Computed properties of CoPtAl6 (P-6m2)

CoPtAl6 was modelled from IrAgAl6 (P-6m2; itself made from IrAl3 by substitution) by replacing Ir by Co, then replacing Ag by Pt.

The geometry is from PBE (VASP, 450 eV cutoff) under symmetry constraints. Values from the machine-learned potential PET-OMat-S and RPBE (GPAW) follow a separate relaxation.

Computing times, on virtual CPUs of a shared server
Method | k-points | One run
PBE (VASP) | 9×9×5 | not given
RPBE (GPAW) | 9×9×5 | 2.5 min on 2 CPUs
r2SCAN (VASP) | 9×9×5 | not given
PET-OMat-S | n/a | under 1 s on 1 CPU
One run is the wall time to compute the 8-atom cell from scratch, at fixed geometry with those k-points, plus any analysis of its bands, orbitals and charges, which differs between methods.

A machine-learned potential finds that this structure, once disturbed, distorts and gains at least 75 meV per atom. The density of states is a broadened average over interpolated bands, and can be 20% or more from the value at the Fermi level itself. The properties listed below are for a state with no moment on Co.

Formation energy (eV/atom): PBE gives −0.439, PET-OMat-S gives −0.456
Volume per atom (Å³): PBE gives 15.13, PET-OMat-S gives 15.33, RPBE gives 15.48
Density of states at E_F (states/eV per atom): PBE gives 0.38, RPBE gives 0.39

It has no band gap in PBE.

At 0 K, PET-OMat-S finds it unstable, with imaginary vibration at the zone centre (down to 74i cm⁻¹).

The crystal is hexagonal (P-6m2). Its primitive cell in POSCAR format:
CoPtAl6
1.0
4.264 0 0
-2.132 3.6927 0
0 0 7.6884
Al Pt Co
6 1 1
Direct
0.6667 0.3333 0
0.6667 0.3333 0.5
0 0 0.3351
0.3333 0.6667 0.8151
0.3333 0.6667 0.1849
0 0 0.6649
0 0 0
0.3333 0.6667 0.5